Relaxed structures: Ca2H2B5O10Cl

One point defect at a time was put into Ca2H2B5O10Cl: H vacancy (site 1 of 2); O vacancy (site 2 of 10); O vacancy (site 5 of 10). The perfect cell has 40 atoms. Its lattice was held, and the atoms relaxed.

Ca2H2B5O10Cl (P1), relaxed in r2SCAN (VASP):
40
Lattice="-3.1854 5.6766 0.0118 3.1688 -0.3462 -5.7774 -6.2163 -6.0225 -5.7832" pbc="T T T"
O -4.355 -0.401 -9.905
B -1.978 -1.227 -8.912
O -2.772 -2.479 -8.701
O -6.889 -1.337 -8.532
B -4.034 0.049 -8.527
B -2.357 -3.742 -8.418
Ca -5.223 -3.061 -8.379
O -4.243 1.524 -8.443
O -3.362 -4.638 -8.178
O -2.66 -0.164 -8.185
B -6.315 -0.337 -7.634
B -0.029 -0.338 -7.637
O -4.879 -0.632 -7.535
O -6.964 -0.408 -6.318
O -0.679 -0.408 -6.321
O -5.741 -3.563 -5.978
O -2.641 2.114 -5.969
Ca -9.38 -0.345 -5.793
Ca -3.094 -0.345 -5.796
H -6.564 -3.087 -5.726
H -3.464 2.589 -5.717
H -5.022 -3.251 -5.397
H -1.922 2.425 -5.388
Cl -2.479 -2.995 -5.347
Cl 0.621 2.682 -5.338
B -6.515 -0.322 -5.042
B -0.229 -0.322 -5.045
O -5.233 -0.596 -4.625
O 1.052 -0.596 -4.628
O -1.238 -0.055 -4.131
B -2.047 4.796 -3.126
O -2.841 3.543 -2.915
O -3.772 -0.991 -2.757
B -0.918 0.395 -2.752
O -1.127 1.87 -2.668
B -2.426 2.281 -2.632
Ca -5.292 2.961 -2.593
O 0.456 0.182 -2.41
O -3.431 1.384 -2.392
O -1.763 -0.286 -1.761

Ca2H2B5O10Cl (P1), relaxed in PBEsol (VASP):
40
Lattice="-3.1778 5.6737 0.0171 3.1544 -0.3552 -5.7794 -6.1944 -6.0209 -5.7981" pbc="T T T"
O -4.339 -0.414 -9.911
B -1.961 -1.231 -8.921
O -2.765 -2.474 -8.699
O -6.849 -1.345 -8.536
B -4.014 0.047 -8.539
O -4.219 1.523 -8.47
B -2.344 -3.741 -8.427
Ca -5.205 -3.058 -8.382
O -3.35 -4.636 -8.176
O -2.636 -0.16 -8.193
B -6.286 -0.339 -7.636
B -0.022 -0.343 -7.636
O -4.849 -0.63 -7.533
O -6.939 -0.411 -6.323
O -0.675 -0.415 -6.322
O -5.772 -3.581 -6.011
O -2.686 2.089 -5.993
H -6.644 -3.149 -5.766
Ca -9.325 -0.359 -5.826
Ca -3.062 -0.363 -5.825
H -3.558 2.521 -5.748
H -5.083 -3.239 -5.395
H -1.998 2.431 -5.377
Cl -2.443 -2.991 -5.341
Cl 0.642 2.679 -5.323
B -6.481 -0.326 -5.044
B -0.217 -0.33 -5.044
O -5.193 -0.6 -4.632
O 1.071 -0.604 -4.631
O -1.231 -0.063 -4.131
B -2.03 4.794 -3.123
O -2.834 3.551 -2.902
O -3.74 -0.994 -2.756
B -0.905 0.398 -2.759
O -1.11 1.874 -2.689
B -2.413 2.284 -2.63
Ca -5.274 2.967 -2.585
O 0.473 0.191 -2.413
O -3.419 1.389 -2.379
O -1.74 -0.279 -1.753

A neutral H vacancy (site 1 of 2) in Ca2H2B5O10Cl (P1), 40-atom cell, spin-polarized, relaxed in r2SCAN (VASP):
39
Lattice="-3.1854 5.6766 0.0118 3.1688 -0.3462 -5.7774 -6.2163 -6.0225 -5.7832" pbc="T T T"
O -4.331 -0.392 -9.903
B -1.944 -1.224 -8.927
O -2.728 -2.476 -8.701
O -6.856 -1.332 -8.53
B -4.002 0.05 -8.527
B -2.316 -3.739 -8.424
O -4.203 1.525 -8.426
Ca -5.214 -3.085 -8.266
O -3.323 -4.634 -8.195
O -2.625 -0.165 -8.193
B -6.283 -0.325 -7.635
B 0.008 -0.333 -7.648
O -4.849 -0.631 -7.53
O -0.637 -0.452 -6.337
O -6.948 -0.359 -6.326
O -5.994 -3.572 -5.96
O -2.68 2.101 -5.97
Ca -6.163 -5.974 -5.789
Ca -3.066 -0.388 -5.804
H -3.579 2.483 -5.805
Cl -2.43 -3.025 -5.352
H -2.096 2.483 -5.294
Cl 1.024 2.595 -5.339
H -5.752 -2.956 -5.243
B -0.195 -0.397 -5.06
B -6.499 -0.307 -5.049
O 1.081 -0.684 -4.633
O -5.219 -0.607 -4.641
O -1.205 -0.128 -4.15
B -2.017 4.796 -3.113
O -3.727 -0.969 -2.794
B -0.89 0.394 -2.799
O -1.12 1.87 -2.816
O -2.82 3.568 -2.828
B -2.405 2.289 -2.637
Ca -5.27 2.965 -2.594
O 0.491 0.223 -2.447
O -3.405 1.402 -2.353
O -1.72 -0.254 -1.774

A neutral H vacancy (site 1 of 2) in Ca2H2B5O10Cl (P1), 40-atom cell, spin-polarized, relaxed in PBEsol (VASP):
39
Lattice="-3.1778 5.6737 0.0171 3.1544 -0.3552 -5.7794 -6.1944 -6.0209 -5.7981" pbc="T T T"
O -4.326 -0.401 -9.911
B -1.937 -1.228 -8.934
O -2.733 -2.468 -8.69
O -6.824 -1.339 -8.536
B -3.991 0.05 -8.539
O -4.189 1.526 -8.453
B -2.314 -3.737 -8.429
Ca -5.208 -3.087 -8.257
O -3.321 -4.632 -8.187
O -2.609 -0.158 -8.203
B -6.263 -0.328 -7.637
B 0.007 -0.339 -7.648
O -4.826 -0.629 -7.529
O -0.643 -0.466 -6.34
O -6.933 -0.372 -6.331
O -6.008 -3.592 -6.007
O -2.712 2.07 -5.986
Ca -6.129 -5.949 -5.827
Ca -3.044 -0.404 -5.832
H -3.64 2.436 -5.806
H -5.721 -2.99 -5.282
Cl -2.399 -3.022 -5.338
H -2.131 2.462 -5.298
Cl 1.049 2.586 -5.322
B -0.192 -0.409 -5.061
B -6.476 -0.315 -5.051
O 1.091 -0.694 -4.638
O -5.19 -0.616 -4.647
O -1.206 -0.137 -4.153
B -2.008 4.794 -3.112
O -3.703 -0.971 -2.796
B -0.886 0.395 -2.81
O -1.113 1.873 -2.844
O -2.819 3.575 -2.816
B -2.399 2.292 -2.637
Ca -5.261 2.969 -2.582
O 0.499 0.232 -2.454
O -3.401 1.408 -2.337
O -1.705 -0.246 -1.77

A neutral O vacancy (site 2 of 10) in Ca2H2B5O10Cl (P1), 40-atom cell, relaxed in r2SCAN (VASP):
39
Lattice="-3.1854 5.6766 0.0118 3.1688 -0.3462 -5.7774 -6.2163 -6.0225 -5.7832" pbc="T T T"
Ca -6.217 -0.684 -11.478
O -4.31 -0.466 -9.978
B -2.14 -1.217 -8.879
O -2.621 -2.642 -8.795
O -6.882 -1.364 -8.605
B -3.804 -0.227 -8.588
B -2.129 -3.883 -8.453
Ca -5.126 -3.219 -8.368
O -0.765 -1.225 -8.406
O -3.998 1.336 -8.379
O -3.162 -4.756 -8.235
B -6.199 -0.448 -7.707
O -4.754 -0.85 -7.612
B -0.135 -0.227 -7.584
O -6.87 -0.488 -6.395
O -0.774 -0.233 -6.262
O -5.825 -3.552 -5.985
O -2.616 2.156 -5.978
H -6.713 -3.141 -5.874
Ca -3.17 -0.294 -5.816
H -3.413 2.645 -5.682
Cl -2.468 -2.921 -5.363
H -1.865 2.419 -5.414
H -5.243 -3.103 -5.345
Cl 0.567 2.681 -5.331
B -6.468 -0.369 -5.114
B -0.305 -0.246 -4.991
O -5.205 -0.589 -4.63
O 0.985 -0.52 -4.605
O -1.309 -0.064 -4.049
B -2.064 4.837 -3.114
O -2.873 3.609 -2.888
B -0.974 0.439 -2.69
O -1.185 1.906 -2.645
B -2.481 2.338 -2.614
Ca -5.326 3.192 -2.621
O 0.432 0.234 -2.366
O -3.519 1.473 -2.381
O -1.849 -0.21 -1.702

A neutral O vacancy (site 2 of 10) in Ca2H2B5O10Cl (P1), 40-atom cell, relaxed in PBEsol (VASP):
39
Lattice="-3.1778 5.6737 0.0171 3.1544 -0.3552 -5.7794 -6.1944 -6.0209 -5.7981" pbc="T T T"
Ca -6.177 -0.702 -11.515
O -4.3 -0.481 -9.985
B -2.127 -1.222 -8.894
O -2.618 -2.641 -8.811
O -6.844 -1.372 -8.61
B -3.786 -0.225 -8.6
B -2.118 -3.884 -8.47
Ca -5.12 -3.21 -8.37
O -0.754 -1.238 -8.409
O -3.975 1.33 -8.413
O -3.154 -4.752 -8.23
B -6.172 -0.45 -7.708
O -4.726 -0.847 -7.61
B -0.129 -0.234 -7.587
O -6.85 -0.496 -6.4
O -0.769 -0.239 -6.265
O -5.855 -3.564 -5.999
O -2.646 2.121 -6.005
H -6.779 -3.189 -5.888
Ca -3.139 -0.32 -5.84
H -3.483 2.582 -5.703
Cl -2.404 -2.91 -5.352
H -1.902 2.397 -5.419
H -5.305 -3.097 -5.327
Cl 0.553 2.677 -5.318
B -6.438 -0.373 -5.117
B -0.29 -0.244 -4.993
O -5.167 -0.587 -4.637
O 1.006 -0.517 -4.608
O -1.299 -0.057 -4.052
B -2.047 4.838 -3.112
O -2.867 3.617 -2.882
B -0.961 0.442 -2.696
O -1.168 1.912 -2.65
B -2.47 2.342 -2.613
Ca -5.308 3.197 -2.611
O 0.447 0.243 -2.367
O -3.509 1.475 -2.377
O -1.83 -0.21 -1.702

A neutral O vacancy (site 5 of 10) in Ca2H2B5O10Cl (P1), 40-atom cell, relaxed in r2SCAN (VASP):
39
Lattice="-3.1854 5.6766 0.0118 3.1688 -0.3462 -5.7774 -6.2163 -6.0225 -5.7832" pbc="T T T"
O -4.327 -0.315 -9.945
B -1.943 -1.092 -8.912
O -2.743 -2.374 -8.654
B -4.025 0.143 -8.567
B -2.371 -3.667 -8.456
O -6.874 -1.413 -8.518
O -4.253 1.612 -8.475
O -3.366 -4.615 -8.286
Ca -5.226 -3.066 -8.347
O -2.638 -0.019 -8.217
B -6.307 -0.316 -7.683
O -4.864 -0.565 -7.589
O -6.932 -0.336 -6.356
O -0.613 -0.162 -6.312
O -5.71 -3.63 -5.995
O -2.77 2.206 -5.996
H -3.691 2.544 -5.882
Ca -9.353 -0.419 -5.767
Ca -3.061 -0.261 -5.827
H -6.526 -3.17 -5.685
H -4.964 -3.368 -5.423
Cl -2.549 -2.934 -5.385
H -2.239 2.708 -5.349
Cl 0.786 2.653 -5.267
B -6.485 -0.254 -5.075
B -0.22 -0.414 -5.033
O 1.007 -0.894 -4.605
O -5.21 -0.523 -4.64
O -1.235 -0.25 -4.094
B -2.054 4.576 -3.079
O -3.742 -0.763 -2.759
O -2.873 3.253 -2.762
B -0.878 0.258 -2.728
O -1.108 1.716 -2.688
Ca -5.336 3.138 -2.615
B -2.459 1.96 -2.48
O 0.474 -0.025 -2.4
B -3.088 0.245 -1.851
O -1.725 -0.345 -1.695

A neutral O vacancy (site 5 of 10) in Ca2H2B5O10Cl (P1), 40-atom cell, relaxed in PBEsol (VASP):
39
Lattice="-3.1778 5.6737 0.0171 3.1544 -0.3552 -5.7794 -6.1944 -6.0209 -5.7981" pbc="T T T"
O -4.312 -0.323 -9.952
B -1.933 -1.094 -8.915
O -2.739 -2.368 -8.659
B -4.009 0.142 -8.578
B -2.365 -3.667 -8.471
O -6.839 -1.429 -8.524
O -4.235 1.612 -8.498
Ca -5.205 -3.061 -8.354
O -3.361 -4.616 -8.292
O -2.62 -0.014 -8.218
B -6.285 -0.321 -7.691
O -4.841 -0.564 -7.592
O -6.907 -0.344 -6.361
O -0.611 -0.16 -6.303
O -5.686 -3.671 -6.033
O -2.835 2.234 -6.018
H -3.793 2.526 -5.928
Ca -9.287 -0.442 -5.802
Ca -3.039 -0.237 -5.848
H -6.521 -3.22 -5.699
H -4.923 -3.407 -5.462
Cl -2.579 -2.908 -5.392
H -2.353 2.817 -5.377
Cl 0.845 2.648 -5.248
B -6.451 -0.252 -5.078
B -0.219 -0.44 -5.026
O 1.005 -0.951 -4.606
O -5.169 -0.51 -4.642
O -1.237 -0.271 -4.087
B -2.046 4.543 -3.069
O -3.718 -0.765 -2.744
B -0.869 0.245 -2.728
O -1.092 1.706 -2.695
O -2.867 3.239 -2.729
Ca -5.333 3.157 -2.616
B -2.443 1.942 -2.463
O 0.487 -0.039 -2.404
B -3.068 0.245 -1.839
O -1.707 -0.354 -1.68
